Relaxed structures: Ag3In2GaTe6

In Ag3In2GaTe6, every Ga atom was replaced by Al or Sc. Each began in the structure of Ag3In2GaTe6, and the atoms and the lattice relaxed within its symmetry.

Ag3In2GaTe6 (C2), relaxed in LDA (VASP):
{"group": "C2", "cell": {"a": 14.138, "b": 6.251, "c": 8.91, "beta": 109.19}, "sites": [["Ag", "2a", 0, 0.0034, 0], ["Ag", "4c", 0.1662, 0.4991, 0.3387], ["Ga", "2b", 0, 0.0003, 0.5], ["In", "4c", 0.1645, 0.4993, 0.8283], ["Te", "4c", 0.0059, 0.2371, 0.2581], ["Te", "4c", 0.1624, 0.7468, 0.0884], ["Te", "4c", 0.1634, 0.7659, 0.5749]]}

Ag3In2GaTe6 (C2), relaxed in r2SCAN+D3(BJ) (our DFT code):
{"group": "C2", "cell": {"a": 14.485, "b": 6.291, "c": 9.068, "beta": 110.31}, "sites": [["Ag", "2a", 0, 0.004, 0], ["Ag", "4c", 0.1662, 0.4985, 0.339], ["Ga", "2b", 0, 0.0002, 0.5], ["In", "4c", 0.1644, 0.4995, 0.8281], ["Te", "4c", 0.0038, 0.2366, 0.2606], ["Te", "4c", 0.1611, 0.7664, 0.5766], ["Te", "4c", 0.1645, 0.7469, 0.0866]]}

Ag3In2GaTe6 (C2), relaxed in r2SCAN-L (VASP):
{"group": "C2", "cell": {"a": 14.681, "b": 6.34, "c": 9.167, "beta": 110.69}, "sites": [["Ag", "2a", 0, 0.0025, 0], ["Ag", "4c", 0.1661, 0.4981, 0.3397], ["Ga", "2b", 0, 0.0008, 0.5], ["In", "4c", 0.1643, 0.5, 0.8284], ["Te", "4c", 0.0031, 0.2364, 0.2611], ["Te", "4c", 0.1604, 0.767, 0.5773], ["Te", "4c", 0.1655, 0.7468, 0.0867]]}

Ag3In2GaTe6 (C2), relaxed in HSE06 (our DFT code):
{"group": "C2", "cell": {"a": 14.62, "b": 6.332, "c": 9.14, "beta": 110.52}, "sites": [["Ag", "2a", 0, 0.003, 0], ["Ag", "4c", 0.1663, 0.4991, 0.3382], ["Ga", "2b", 0, 0.0001, 0.5], ["In", "4c", 0.1643, 0.4996, 0.8283], ["Te", "4c", 0.0028, 0.2371, 0.2611], ["Te", "4c", 0.1604, 0.7653, 0.5776], ["Te", "4c", 0.1657, 0.7474, 0.0855]]}

Ag3In2GaTe6 (C2), relaxed in r2SCAN0 (our DFT code):
{"group": "C2", "cell": {"a": 14.583, "b": 6.289, "c": 9.101, "beta": 110.82}, "sites": [["Ag", "2a", 0, 0.0038, 0], ["Ag", "4c", 0.1664, 0.4988, 0.3384], ["Ga", "2b", 0, 0, 0.5], ["In", "4c", 0.1643, 0.4996, 0.8282], ["Te", "4c", 0.0024, 0.237, 0.2618], ["Te", "4c", 0.1598, 0.7654, 0.5779], ["Te", "4c", 0.1661, 0.7473, 0.085]]}

Ag3AlIn2Te6 (C2), relaxed in PBEsol (our DFT code):
{"group": "C2", "cell": {"a": 14.34, "b": 6.292, "c": 9.012, "beta": 109.63}, "sites": [["Ag", "2a", 0, 0.0019, 0], ["Ag", "4c", 0.1663, 0.4986, 0.3387], ["Al", "2b", 0, 0.001, 0.5], ["In", "4c", 0.1644, 0.5, 0.8285], ["Te", "4c", 0.005, 0.2365, 0.259], ["Te", "4c", 0.1622, 0.7664, 0.5752], ["Te", "4c", 0.1633, 0.7471, 0.0884]]}

Ag3AlIn2Te6 (C2), relaxed in LDA (VASP):
{"group": "C2", "cell": {"a": 14.173, "b": 6.245, "c": 8.919, "beta": 109.38}, "sites": [["Ag", "2a", 0, 0.0027, 0], ["Ag", "4c", 0.1664, 0.4989, 0.3384], ["Al", "2b", 0, 0.0007, 0.5], ["In", "4c", 0.1647, 0.4996, 0.8289], ["Te", "4c", 0.0055, 0.2373, 0.258], ["Te", "4c", 0.1626, 0.7472, 0.0886], ["Te", "4c", 0.1631, 0.7654, 0.5751]]}

Ag3AlIn2Te6 (C2), relaxed in HSE06 (our DFT code):
{"group": "C2", "cell": {"a": 14.643, "b": 6.321, "c": 9.144, "beta": 110.7}, "sites": [["Ag", "2a", 0, 0.0025, 0], ["Ag", "4c", 0.1666, 0.4989, 0.3383], ["Al", "2b", 0, 0.0005, 0.5], ["In", "4c", 0.1641, 0.4998, 0.8282], ["Te", "4c", 0.0028, 0.2362, 0.2621], ["Te", "4c", 0.1595, 0.766, 0.5774], ["Te", "4c", 0.1659, 0.7476, 0.0856]]}

Ag3ScIn2Te6 (C2), relaxed in PBEsol (our DFT code):
{"group": "C2", "cell": {"a": 14.301, "b": 6.395, "c": 9.063, "beta": 107.99}, "sites": [["Ag", "2a", 0, 0.0036, 0], ["Ag", "4c", 0.1655, 0.4991, 0.3369], ["In", "4c", 0.1683, 0.4997, 0.8371], ["Sc", "2b", 0, 0.9984, 0.5], ["Te", "4c", 0.0017, 0.2489, 0.2489], ["Te", "4c", 0.1618, 0.7494, 0.0894], ["Te", "4c", 0.1693, 0.752, 0.5833]]}

Ag3ScIn2Te6 (C2), relaxed in LDA (VASP):
{"group": "C2", "cell": {"a": 14.136, "b": 6.334, "c": 8.967, "beta": 107.76}, "sites": [["Ag", "2a", 0, 0.0039, 0], ["Ag", "4c", 0.165, 0.4994, 0.3368], ["In", "4c", 0.1684, 0.4995, 0.8372], ["Sc", "2b", 0, 0.9975, 0.5], ["Te", "4c", 0.002, 0.2487, 0.2487], ["Te", "4c", 0.1612, 0.7493, 0.0898], ["Te", "4c", 0.1701, 0.7524, 0.5831]]}

Ag3ScIn2Te6 (C2), relaxed in r2SCAN+D3(BJ) (our DFT code):
{"group": "C2", "cell": {"a": 14.458, "b": 6.409, "c": 9.128, "beta": 108.68}, "sites": [["Ag", "2a", 0, 0.0037, 0], ["Ag", "4c", 0.1658, 0.4987, 0.3366], ["In", "4c", 0.1683, 0.4998, 0.8371], ["Sc", "2b", 0, 0.9988, 0.5], ["Te", "4c", 0.0002, 0.2497, 0.2496], ["Te", "4c", 0.1635, 0.7496, 0.0877], ["Te", "4c", 0.168, 0.7509, 0.5846]]}

Ag3ScIn2Te6 (C2), relaxed in r2SCAN-L (VASP):
{"group": "C2", "cell": {"a": 14.639, "b": 6.457, "c": 9.22, "beta": 109.17}, "sites": [["Ag", "2a", 0, 0.0041, 0], ["Ag", "4c", 0.1667, 0.4989, 0.335], ["In", "4c", 0.1672, 0.4996, 0.8354], ["Sc", "2b", 0, 0.9988, 0.5], ["Te", "4c", 0.0005, 0.2487, 0.2516], ["Te", "4c", 0.1644, 0.7502, 0.086], ["Te", "4c", 0.1665, 0.7511, 0.5835]]}

Ag3ScIn2Te6 (C2), relaxed in HSE06 (our DFT code):
{"group": "C2", "cell": {"a": 14.619, "b": 6.448, "c": 9.209, "beta": 109.12}, "sites": [["Ag", "2a", 0, 0.0029, 0], ["Ag", "4c", 0.1664, 0.4991, 0.3355], ["In", "4c", 0.168, 0.4999, 0.8365], ["Sc", "2b", 0, 0.9993, 0.5], ["Te", "4c", 0.0006, 0.2501, 0.7497], ["Te", "4c", 0.1648, 0.7499, 0.086], ["Te", "4c", 0.1669, 0.7499, 0.585]]}

Ag3ScIn2Te6 (C2), relaxed in r2SCAN0 (our DFT code):
{"group": "C2", "cell": {"a": 14.58, "b": 6.417, "c": 9.172, "beta": 109.31}, "sites": [["Ag", "2a", 0, 0.0031, 0], ["Ag", "4c", 0.1664, 0.4991, 0.3351], ["In", "4c", 0.1682, 0.4999, 0.8369], ["Sc", "2b", 0, 0.9991, 0.5], ["Te", "4c", 0.0011, 0.2509, 0.75], ["Te", "4c", 0.1652, 0.75, 0.0854], ["Te", "4c", 0.167, 0.749, 0.5857]]}
